Relaxed structures: CaAl2

One point defect at a time was put into CaAl2: Ca vacancy; Al-on-Ca antisite; C interstitial. The perfect cell has 24 atoms. Its lattice was held, and the atoms relaxed.

A neutral Ca vacancy in CaAl2 (Fd-3m), 24-atom cell, relaxed in r2SCAN (VASP):
{"group": "P-43m", "cell": {"a": 7.98}, "sites": [["Al", "4e", 0.1243, 0.1243, 0.1243], ["Al", "12i", 0.1202, 0.3723, 0.3723], ["Ca", "3d", 0, 0, 0.5], ["Ca", "4e", 0.2645, 0.2645, 0.7355]]}

A neutral Ca vacancy in CaAl2 (Fd-3m), 24-atom cell, relaxed in PBE (Quantum ESPRESSO):
{"group": "P-43m", "cell": {"a": 8.005}, "sites": [["Al", "4e", 0.1241, 0.1241, 0.1241], ["Al", "12i", 0.1206, 0.3724, 0.3724], ["Ca", "3d", 0, 0, 0.5], ["Ca", "4e", 0.2648, 0.2648, 0.7352]]}

A neutral Al-on-Ca antisite in CaAl2 (Fd-3m), 24-atom cell, relaxed in r2SCAN (VASP):
{"group": "P-43m", "cell": {"a": 7.98}, "sites": [["Al", "1b", 0.5, 0.5, 0.5], ["Al", "4e", 0.1256, 0.1256, 0.1256], ["Al", "12i", 0.1245, 0.3749, 0.3749], ["Ca", "3d", 0, 0, 0.5], ["Ca", "4e", 0.258, 0.258, 0.742]]}

A neutral Al-on-Ca antisite in CaAl2 (Fd-3m), 24-atom cell, relaxed in PBE (Quantum ESPRESSO):
{"group": "P-43m", "cell": {"a": 8.005}, "sites": [["Al", "1b", 0.5, 0.5, 0.5], ["Al", "4e", 0.1252, 0.1252, 0.1252], ["Al", "12i", 0.1243, 0.3747, 0.3747], ["Ca", "3d", 0, 0, 0.5], ["Ca", "4e", 0.2584, 0.2584, 0.7416]]}

A neutral C interstitial in CaAl2 (Fd-3m), 24-atom cell, relaxed in r2SCAN (VASP):
{"group": "R3m", "cell": {"a": 11.286, "c": 13.822}, "sites": [["Al", "3a", 0, 0, 0.1259], ["Al", "9b", 0.007, 0.5035, 0.1151], ["Al", "9b", 0.083, 0.166, 0.2861], ["Al", "9b", 0.1714, 0.0857, 0.9609], ["Al", "18c", 0.0008, 0.2548, 0.6167], ["C", "3a", 0, 0, 0.8853], ["Ca", "3a", 0, 0, 0.4913], ["Ca", "3a", 0, 0, 0.718], ["Ca", "9b", 0.0137, 0.5068, 0.4936], ["Ca", "9b", 0.1673, 0.3347, 0.0805]]}

A neutral C interstitial in CaAl2 (Fd-3m), 24-atom cell, relaxed in PBE (Quantum ESPRESSO):
25
Lattice="8.005 0 0 0 -8.005 0 0 0 -8.005" pbc="T T T"
Ca 3.929 -7.995 -7.995
Al 0.96 -7.02 -7.02
Al 2.954 -5.026 -7.02
Al 4.94 -3.029 -6.962
Al 6.968 -1.001 -6.962
Ca 5.971 -6.048 -6.048
Ca 1.983 -2.032 -6.049
Al 1.007 -5.073 -5.073
Al 7.009 -3.07 -5.133
Al 2.954 -7.02 -5.026
Al 4.897 -0.958 -5.042
Ca 4.061 -3.96 -3.96
Ca 7.899 -0.123 -3.96
Al 7.009 -5.133 -3.07
Al 1.068 -3.071 -3.071
C 7.086 -3.146 -3.146
Al 4.94 -6.962 -3.029
Al 2.896 -1.001 -3.029
Ca 1.983 -6.049 -2.032
Ca 5.75 -1.811 -1.811
Al 6.968 -6.962 -1.001
Al 4.897 -5.042 -0.958
Al 2.896 -3.029 -1.001
Al 0.976 -0.958 -0.958
Ca 7.899 -3.96 -0.123
